Relaxed structures: Mg2SSe

In Mg2SSe, every Mg atom was replaced by Be or Ca. Each began in the structure of Mg2SSe, and the atoms and the lattice relaxed within its symmetry.

Ca2SSe (P-4m2), relaxed in r2SCAN (VASP):
{"group": "P-4m2", "cell": {"a": 4.553, "c": 6.414}, "sites": [["Ca", "2g", 0, 0.5, 0.2623], ["S", "1c", 0.5, 0.5, 0.5], ["Se", "1a", 0, 0, 0]]}

Ca2SSe (P-4m2), relaxed in PBEsol (Quantum ESPRESSO):
{"group": "P-4m2", "cell": {"a": 4.506, "c": 6.341}, "sites": [["Ca", "2g", 0, 0.5, 0.2629], ["S", "1c", 0.5, 0.5, 0.5], ["Se", "1a", 0, 0, 0]]}

Ca2SSe (P-4m2), relaxed in LDA (GPAW):
{"group": "P-4m2", "cell": {"a": 4.461, "c": 6.265}, "sites": [["Ca", "2g", 0, 0.5, 0.2627], ["S", "1c", 0.5, 0.5, 0.5], ["Se", "1a", 0, 0, 0]]}

Ca2SSe (P-4m2), relaxed in mBEEF (VASP):
{"group": "P-4m2", "cell": {"a": 4.596, "c": 6.45}, "sites": [["Ca", "2g", 0, 0.5, 0.2627], ["S", "1c", 0.5, 0.5, 0.5], ["Se", "1a", 0, 0, 0]]}
